Relaxed structures: FeWN2

In FeWN2, every Fe atom was replaced by Al, Ga or In. Each began in the structure of FeWN2, and the atoms and the lattice relaxed within its symmetry.

AlWN2 (P63/mmc), relaxed in PBEsol (VASP):
{"group": "P6_3/mmc", "cell": {"a": 2.826, "c": 10.747}, "sites": [["Al", "2a", 0, 0, 0], ["N", "4f", "1/3", "2/3", 0.1099], ["W", "2b", 0, 0, 0.25]]}

GaWN2 (P63/mmc), held on the lattice of FeWN2, relaxed in PBEsol (VASP):
{"group": "P6_3/mmc", "cell": {"a": 2.841, "c": 10.641}, "sites": [["Ga", "2a", 0, 0, 0], ["N", "4f", "1/3", "2/3", 0.1224], ["W", "2b", 0, 0, 0.25]]}
